Relaxed structures: CePdIn2

In CePdIn2, every Pd atom was replaced by Cu or Pt. Each began in the structure of CePdIn2, and the atoms and the lattice relaxed within its symmetry.

CePdIn2 (Cmcm), spin-polarized, relaxed in PBEsol (GPAW):
{"group": "Cmcm", "cell": {"a": 4.634, "b": 10.49, "c": 7.238}, "sites": [["Ce", "4c", 0, 0.0826, 0.75], ["In", "8f", 0, 0.3652, 0.5487], ["Pd", "4c", 0, 0.1997, 0.25]]}

CeCuIn2 (Cmcm), held on the lattice of CePdIn2, spin-polarized, relaxed in PBEsol (GPAW):
{"group": "Cmcm", "cell": {"a": 4.633, "b": 10.489, "c": 7.239}, "sites": [["Ce", "4c", 0, 0.0834, 0.75], ["Cu", "4c", 0, 0.2068, 0.25], ["In", "8f", 0, 0.3663, 0.5495]]}
